Relaxed structures: Co4Al3Ge

In Co4Al3Ge, one Co atom in 16 (next to 8 Al) was replaced by Mn, Fe or Rh. All runs used one cell of 32 atoms, in which the atoms and the lattice relaxed.

Co4Al3Ge (Pmmm), spin-polarized, relaxed in r2SCAN:
{"group": "Pmmm", "cell": {"a": 2.854, "b": 4.006, "c": 8.005}, "sites": [["Al", "1f", 0.5, 0.5, 0], ["Al", "2s", 0.5, 0, 0.2452], ["Co", "1a", 0, 0, 0], ["Co", "1c", 0, 0, 0.5], ["Co", "2r", 0, 0.5, 0.2556], ["Ge", "1h", 0.5, 0.5, 0.5]]}

Mn substituting for Co (next to 8 Al) in Co4Al3Ge (Pmmm), 1 in 16, spin-polarized, relaxed in r2SCAN:
{"group": "Fmmm", "cell": {"a": 8.048, "b": 11.489, "c": 16.079}, "sites": [["Al", "16m", 0, 0.1249, 0.3774], ["Al", "16m", 0, 0.1284, 0.1268], ["Al", "16o", 0.2415, 0.1289, 0.5], ["Co", "4b", 0, 0, 0.5], ["Co", "8c", 0, 0.25, 0.25], ["Co", "8h", 0, 0.2431, 0], ["Co", "8i", 0, 0, 0.2507], ["Co", "16j", 0.25, 0.25, 0.1286], ["Co", "16n", 0.247, 0, 0.126], ["Ge", "16k", 0.25, 0.1242, 0.25], ["Mn", "4a", 0, 0, 0]]}

Mn substituting for Co (next to 8 Al) in Co4Al3Ge (Pmmm), 1 in 16, spin-polarized, relaxed in PBEsol:
{"group": "Fmmm", "cell": {"a": 7.983, "b": 11.438, "c": 15.949}, "sites": [["Al", "16m", 0, 0.1249, 0.3772], ["Al", "16m", 0, 0.125, 0.1224], ["Al", "16o", 0.2488, 0.1247, 0], ["Co", "4b", 0, 0, 0.5], ["Co", "8c", 0, 0.25, 0.25], ["Co", "8h", 0, 0.2472, 0.5], ["Co", "8i", 0, 0, 0.2507], ["Co", "16j", 0.25, 0.25, 0.1289], ["Co", "16n", 0.2491, 0, 0.3704], ["Ge", "16k", 0.25, 0.1252, 0.25], ["Mn", "4a", 0, 0, 0]]}

Fe substituting for Co (next to 8 Al) in Co4Al3Ge (Pmmm), 1 in 16, spin-polarized, relaxed in r2SCAN (doubtful):
{"group": "Fmmm", "cell": {"a": 8.02, "b": 11.41, "c": 16.029}, "sites": [["Al", "16m", 0, 0.1251, 0.3773], ["Al", "16m", 0, 0.1253, 0.123], ["Al", "16o", 0.2499, 0.1252, 0], ["Co", "4b", 0, 0, 0.5], ["Co", "8c", 0, 0.25, 0.25], ["Co", "8h", 0, 0.2487, 0.5], ["Co", "8i", 0, 0, 0.2512], ["Co", "16j", 0.25, 0.25, 0.128], ["Co", "16n", 0.25, 0, 0.1283], ["Fe", "4a", 0, 0, 0], ["Ge", "16k", 0.25, 0.1253, 0.25]]}

Fe substituting for Co (next to 8 Al) in Co4Al3Ge (Pmmm), 1 in 16, spin-polarized, relaxed in PBEsol:
{"group": "Fmmm", "cell": {"a": 7.988, "b": 11.394, "c": 15.96}, "sites": [["Al", "16m", 0, 0.1248, 0.1225], ["Al", "16m", 0, 0.1251, 0.3773], ["Al", "16o", 0.249, 0.1247, 0], ["Co", "4b", 0, 0, 0.5], ["Co", "8c", 0, 0.25, 0.25], ["Co", "8h", 0, 0.2487, 0.5], ["Co", "8i", 0, 0, 0.2509], ["Co", "16j", 0.25, 0.25, 0.1285], ["Co", "16n", 0.25, 0, 0.1286], ["Fe", "4a", 0, 0, 0], ["Ge", "16k", 0.25, 0.1252, 0.25]]}

Rh substituting for Co (next to 8 Al) in Co4Al3Ge (Pmmm), 1 in 16, spin-polarized, relaxed in r2SCAN:
{"group": "Fmmm", "cell": {"a": 8.047, "b": 11.472, "c": 16.067}, "sites": [["Al", "16m", 0, 0.1249, 0.3773], ["Al", "16m", 0, 0.1274, 0.1254], ["Al", "16o", 0.2452, 0.1273, 0.5], ["Co", "4b", 0, 0, 0.5], ["Co", "8c", 0, 0.25, 0.25], ["Co", "8h", 0, 0.2491, 0], ["Co", "8i", 0, 0, 0.2507], ["Co", "16j", 0.25, 0.25, 0.1283], ["Co", "16n", 0.2499, 0, 0.3718], ["Ge", "16k", 0.25, 0.1248, 0.25], ["Rh", "4a", 0, 0, 0]]}

Rh substituting for Co (next to 8 Al) in Co4Al3Ge (Pmmm), 1 in 16, spin-polarized, relaxed in PBEsol:
{"group": "Fmmm", "cell": {"a": 8.022, "b": 11.448, "c": 16.014}, "sites": [["Al", "16m", 0, 0.1249, 0.3772], ["Al", "16m", 0, 0.1274, 0.1254], ["Al", "16o", 0.2453, 0.1273, 0.5], ["Co", "4b", 0, 0, 0.5], ["Co", "8c", 0, 0.25, 0.25], ["Co", "8h", 0, 0.2492, 0], ["Co", "8i", 0, 0, 0.2507], ["Co", "16j", 0.25, 0.25, 0.1287], ["Co", "16n", 0.2499, 0, 0.3714], ["Ge", "16k", 0.25, 0.1248, 0.25], ["Rh", "4a", 0, 0, 0]]}
